Relaxed structures: TiAg2Cu3Al4

In TiAg2Cu3Al4, one Ag atom in 6 (13-fold site) was replaced by Li or Cd. All runs used one cell of 30 atoms, in which the atoms and the lattice relaxed.

TiAg2Cu3Al4 (Cm), relaxed in HSE06:
{"group": "Cm", "cell": {"a": 13.033, "b": 4.169, "c": 6.531, "beta": 119.29}, "sites": [["Ag", "2a", 0.0617, 0, 0.7243], ["Ag", "2a", 0.2609, 0, 0.2005], ["Al", "2a", 0.1105, 0.5, 0.033], ["Al", "2a", 0.1844, 0, 0.5089], ["Al", "2a", 0.3341, 0.5, 0.5637], ["Al", "2a", 0.3772, 0, 0.9382], ["Cu", "2a", 0.0144, 0, 0.0729], ["Cu", "2a", 0.2315, 0.5, 0.8106], ["Cu", "2a", 0.3928, 0.5, 0.2539], ["Ti", "2a", 0.0325, 0.5, 0.394]]}

Li substituting for Ag (13-fold site) in TiAg2Cu3Al4 (Cm), 1 in 6, relaxed in r2SCAN:
30
Lattice="-3.6628 0 5.2949 2.7538 6.2377 5.8805 -2.7538 6.2377 -5.8805" pbc="T T T"
Cu -3.128 6.238 -3.287
Ag -2.21 4.15 -2.075
Ag -2.21 8.325 -2.075
Al -0.84 2.084 -1.078
Al -0.83 6.238 -1.071
Al -0.84 10.392 -1.078
Al -3.949 6.238 -0.966
Cu -0.269 4.152 0.246
Cu -0.269 8.324 0.246
Al -2.823 4.168 0.483
Al -2.823 8.307 0.483
Cu -4.267 6.238 1.56
Ti -1.617 2.09 1.732
Ti -1.612 6.238 1.729
Ti -1.617 10.385 1.732
Cu -0.307 4.245 2.644
Cu -0.307 8.23 2.644
Ag -3.011 4.187 3.097
Ag -3.011 8.288 3.097
Li 0.636 6.238 3.797
Al -1.153 4.182 4.961
Al -1.153 8.294 4.961
Cu 2.476 6.238 6.086
Al -2.722 2.084 6.394
Al -2.713 6.238 6.433
Al -0.049 6.238 6.358
Al -2.722 10.392 6.394
Cu -1.505 4.145 7.489
Cu -1.505 8.331 7.489
Ag -0.343 6.238 8.935

Li substituting for Ag (13-fold site) in TiAg2Cu3Al4 (Cm), 1 in 6, relaxed in PBEsol:
30
Lattice="-3.6431 0 5.2461 2.8012 6.1829 5.8694 -2.8012 6.1829 -5.8694" pbc="T T T"
Cu -3.112 6.183 -3.289
Ag -2.225 4.105 -2.054
Ag -2.225 8.261 -2.054
Al -0.813 2.065 -1.092
Al -0.817 6.183 -1.096
Al -0.813 10.301 -1.092
Al -4.004 6.183 -1.01
Cu -0.331 4.117 0.235
Cu -0.331 8.249 0.235
Al -2.856 4.125 0.475
Al -2.856 8.24 0.475
Cu -4.237 6.183 1.518
Ti -1.604 6.183 1.731
Ti -1.604 2.069 1.754
Ti -1.604 10.297 1.754
Cu -0.261 4.209 2.62
Cu -0.261 8.157 2.62
Ag -2.998 4.149 3.066
Ag -2.998 8.217 3.066
Li 0.69 6.183 3.78
Al -1.161 4.141 4.899
Al -1.161 8.224 4.899
Cu 2.471 6.183 6.071
Al -0.026 6.183 6.323
Al -2.709 2.071 6.36
Al -2.7 6.183 6.378
Al -2.709 10.294 6.36
Cu -1.43 4.116 7.434
Cu -1.43 8.25 7.434
Ag -0.268 6.183 8.893

Li substituting for Ag (13-fold site) in TiAg2Cu3Al4 (Cm), 1 in 6, relaxed in HSE06:
30
Lattice="-3.7453 0 5.3308 2.7676 6.254 5.887 -2.7676 6.254 -5.887" pbc="T T T"
Cu -3.158 6.254 -3.273
Ag -2.207 4.155 -2.034
Ag -2.207 8.353 -2.034
Al -0.774 2.087 -1.111
Al -0.78 6.254 -1.114
Al -0.774 10.421 -1.111
Al -3.986 6.254 -0.944
Cu -0.34 4.164 0.233
Cu -0.34 8.344 0.233
Al -2.916 4.181 0.537
Al -2.916 8.327 0.537
Cu -4.343 6.254 1.585
Ti -1.662 2.088 1.705
Ti -1.653 6.254 1.709
Ti -1.662 10.42 1.705
Cu -0.327 4.248 2.644
Cu -0.327 8.26 2.644
Ag -3.038 4.197 3.147
Ag -3.038 8.311 3.147
Li 0.646 6.254 3.828
Al -1.164 4.189 4.984
Al -1.164 8.319 4.984
Cu 2.426 6.254 6.095
Al -2.828 2.097 6.434
Al -2.823 6.254 6.448
Al -0.127 6.254 6.409
Al -2.828 10.411 6.434
Cu -1.563 4.161 7.519
Cu -1.563 8.348 7.519
Ag -0.359 6.254 8.994

Cd substituting for Ag (13-fold site) in TiAg2Cu3Al4 (Cm), 1 in 6, relaxed in r2SCAN:
30
Lattice="-3.6633 0 5.3013 2.8254 6.25 5.937 -2.8254 6.25 -5.937" pbc="T T T"
Cu -3.108 6.25 -3.298
Ag -2.242 4.13 -2.033
Ag -2.242 8.371 -2.033
Al -0.681 2.107 -1.096
Al -0.996 6.25 -1.085
Al -0.681 10.393 -1.096
Al -4.029 6.25 -0.964
Cu -0.311 4.155 0.236
Cu -0.311 8.345 0.236
Al -2.882 4.237 0.521
Al -2.882 8.263 0.521
Cu -4.211 6.25 1.596
Ti -1.664 2.084 1.695
Ti -1.519 6.25 1.746
Ti -1.664 10.416 1.695
Cu -0.359 4.12 2.616
Cu -0.359 8.38 2.616
Ag -3.012 4.243 3.126
Ag -3.012 8.257 3.126
Cd 0.66 6.25 3.693
Al -1.131 4.079 4.986
Al -1.131 8.421 4.986
Al -2.683 6.25 6.119
Cu 2.478 6.25 6.155
Al -0.069 6.25 6.402
Al -2.736 2.044 6.504
Al -2.736 10.457 6.504
Cu -1.476 4.157 7.505
Cu -1.476 8.343 7.505
Ag -0.165 6.25 9.02

Cd substituting for Ag (13-fold site) in TiAg2Cu3Al4 (Cm), 1 in 6, relaxed in PBEsol:
30
Lattice="-3.67 0 5.2471 2.8622 6.1985 5.8982 -2.8622 6.1985 -5.8982" pbc="T T T"
Cu -3.089 6.198 -3.278
Ag -2.243 4.074 -2
Ag -2.243 8.323 -2
Al -0.611 2.094 -1.118
Al -0.985 6.198 -1.119
Al -0.611 10.303 -1.118
Al -4.074 6.198 -0.996
Cu -0.39 4.128 0.218
Cu -0.39 8.269 0.218
Al -2.927 4.186 0.516
Al -2.927 8.211 0.516
Cu -4.202 6.198 1.543
Ti -1.657 2.07 1.733
Ti -1.518 6.198 1.737
Ti -1.657 10.327 1.733
Cu -0.308 4.102 2.583
Cu -0.308 8.295 2.583
Ag -3.011 4.238 3.093
Ag -3.011 8.159 3.093
Cd 0.687 6.198 3.71
Al -1.172 4.019 4.906
Al -1.172 8.378 4.906
Al -2.706 6.198 6.069
Cu 2.413 6.198 6.112
Al -0.094 6.198 6.368
Al -2.752 2.023 6.457
Al -2.752 10.374 6.457
Cu -1.423 4.122 7.427
Cu -1.423 8.275 7.427
Ag -0.128 6.198 8.959

Cd substituting for Ag (13-fold site) in TiAg2Cu3Al4 (Cm), 1 in 6, relaxed in HSE06:
30
Lattice="-3.789 0 5.3403 2.8072 6.2838 5.9012 -2.8072 6.2838 -5.9012" pbc="T T T"
Cu -3.1 6.284 -3.228
Ag -2.218 4.089 -1.925
Ag -2.218 8.478 -1.925
Al -1.104 6.284 -1.107
Al -4.122 6.284 -0.901
Cu -0.412 4.165 0.236
Cu -0.412 8.402 0.236
Al -3.018 4.287 0.628
Al -3.018 8.28 0.628
Ti -1.761 2.107 1.649
Cu -4.287 6.284 1.648
Ti -1.761 10.46 1.649
Ti -1.494 6.284 1.715
Cu -0.423 4.121 2.622
Cu -0.423 8.446 2.622
Ag -3.053 4.411 3.24
Ag -3.053 8.157 3.24
Cd 0.689 6.284 3.659
Al -4.245 2.129 4.179
Al -4.245 10.439 4.179
Al -1.133 4.079 5.007
Al -1.133 8.489 5.007
Al -2.805 6.284 5.933
Cu 2.378 6.284 6.099
Al -0.181 6.284 6.397
Al -2.926 2.024 6.603
Al -2.926 10.543 6.603
Cu -1.643 4.185 7.493
Cu -1.643 8.383 7.493
Ag -0.233 6.284 8.995
